Relaxed structures: PbTiO3

In PbTiO3, one Ti atom in 8 was replaced by Mg or Mn. All runs used one cell of 40 atoms, in which the atoms and the lattice relaxed.

Mg substituting for Ti in PbTiO3 (P4mm), 1 in 8, relaxed in r2SCAN:
{"group": "I4mm", "cell": {"a": 10.795, "c": 9.136}, "sites": [["Mg", "2a", 0, 0, 0.7586], ["O", "2a", 0, 0, 0.0722], ["O", "2a", 0, 0, 0.5405], ["O", "4b", 0, 0.5, 0.0713], ["O", "8c", 0.1259, 0.1259, 0.3098], ["O", "8c", 0.129, 0.129, 0.8215], ["O", "8c", 0.2431, 0.2431, 0.5685], ["O", "16e", 0.124, 0.3745, 0.316], ["Pb", "8d", 0, 0.2424, 0.4816], ["Pb", "8d", 0, 0.2463, 0.9816], ["Ti", "2a", 0, 0, 0.264], ["Ti", "4b", 0, 0.5, 0.262], ["Ti", "8c", 0.2473, 0.2473, 0.7608]]}

Mg substituting for Ti in PbTiO3 (P4mm), 1 in 8, relaxed in PBEsol:
{"group": "I4mm", "cell": {"a": 10.771, "c": 9.0}, "sites": [["Mg", "2a", 0, 0, 0.7611], ["O", "2a", 0, 0, 0.0691], ["O", "2a", 0, 0, 0.5388], ["O", "4b", 0, 0.5, 0.0686], ["O", "8c", 0.1259, 0.1259, 0.3081], ["O", "8c", 0.1291, 0.1291, 0.8219], ["O", "8c", 0.2428, 0.2428, 0.5658], ["O", "16e", 0.124, 0.3745, 0.3155], ["Pb", "8d", 0, 0.2423, 0.4839], ["Pb", "8d", 0, 0.2466, 0.9846], ["Ti", "2a", 0, 0, 0.2648], ["Ti", "4b", 0, 0.5, 0.263], ["Ti", "8c", 0.2474, 0.2474, 0.7617]]}

Mg substituting for Ti in PbTiO3 (P4mm), 1 in 8, relaxed in r2SCAN+rVV10:
{"group": "I4mm", "cell": {"a": 10.838, "c": 8.765}, "sites": [["Mg", "2a", 0, 0, 0.235], ["O", "2a", 0, 0, 0.4624], ["O", "2a", 0, 0, 0.9347], ["O", "4b", 0, 0.5, 0.4352], ["O", "8c", 0.1258, 0.1258, 0.6925], ["O", "8c", 0.1289, 0.1289, 0.1801], ["O", "8c", 0.2439, 0.2439, 0.4381], ["O", "16e", 0.124, 0.3745, 0.6855], ["Pb", "8d", 0, 0.2429, 0.5123], ["Pb", "8d", 0, 0.2457, 0.0122], ["Ti", "2a", 0, 0, 0.7325], ["Ti", "4b", 0, 0.5, 0.2351], ["Ti", "8c", 0.2476, 0.2476, 0.2364]]}

Mn substituting for Ti in PbTiO3 (P4mm), 1 in 8, spin-polarized, relaxed in r2SCAN:
{"group": "I4mm", "cell": {"a": 10.898, "c": 8.662}, "sites": [["Mn", "2a", 0, 0, 0.2179], ["O", "2a", 0, 0, 0.4204], ["O", "2a", 0, 0, 0.9499], ["O", "4b", 0, 0.5, 0.4375], ["O", "8c", 0.1233, 0.1233, 0.1903], ["O", "8c", 0.1239, 0.1239, 0.6917], ["O", "8c", 0.249, 0.249, 0.4388], ["O", "16e", 0.1253, 0.3745, 0.1888], ["Pb", "8d", 0, 0.244, 0.5045], ["Pb", "8d", 0, 0.2526, 0.0089], ["Ti", "2a", 0, 0, 0.7469], ["Ti", "4b", 0, 0.5, 0.2356], ["Ti", "8c", 0.2491, 0.2491, 0.2366]]}

Mn substituting for Ti in PbTiO3 (P4mm), 1 in 8, spin-polarized, relaxed in PBEsol:
{"group": "I4mm", "cell": {"a": 10.932, "c": 8.274}, "sites": [["Mn", "2a", 0, 0, 0.2132], ["O", "2a", 0, 0, 0.4285], ["O", "2a", 0, 0, 0.9579], ["O", "4b", 0, 0.5, 0.4451], ["O", "8c", 0.1229, 0.1229, 0.1942], ["O", "8c", 0.124, 0.124, 0.6951], ["O", "8c", 0.2495, 0.2495, 0.4464], ["O", "16e", 0.1253, 0.3746, 0.1919], ["Pb", "8d", 0, 0.2428, 0.4952], ["Pb", "8d", 0, 0.2536, 0.9994], ["Ti", "2a", 0, 0, 0.743], ["Ti", "4b", 0, 0.5, 0.2306], ["Ti", "8c", 0.2487, 0.2487, 0.2312]]}

Mn substituting for Ti in PbTiO3 (P4mm), 1 in 8, spin-polarized, relaxed in r2SCAN+rVV10:
{"group": "I4mm", "cell": {"a": 10.955, "c": 8.262}, "sites": [["Mn", "2a", 0, 0, 0.5351], ["O", "2a", 0, 0, 0.3196], ["O", "2a", 0, 0, 0.7935], ["O", "4b", 0, 0.5, 0.3047], ["O", "8c", 0.123, 0.123, 0.5558], ["O", "8c", 0.124, 0.124, 0.0556], ["O", "8c", 0.2496, 0.2496, 0.3035], ["O", "16e", 0.1252, 0.3744, 0.5579], ["Pb", "8d", 0, 0.2433, 0.2553], ["Pb", "8d", 0, 0.253, 0.7501], ["Ti", "2a", 0, 0, 0.0085], ["Ti", "4b", 0, 0.5, 0.0194], ["Ti", "8c", 0.2491, 0.2491, 0.5187]]}
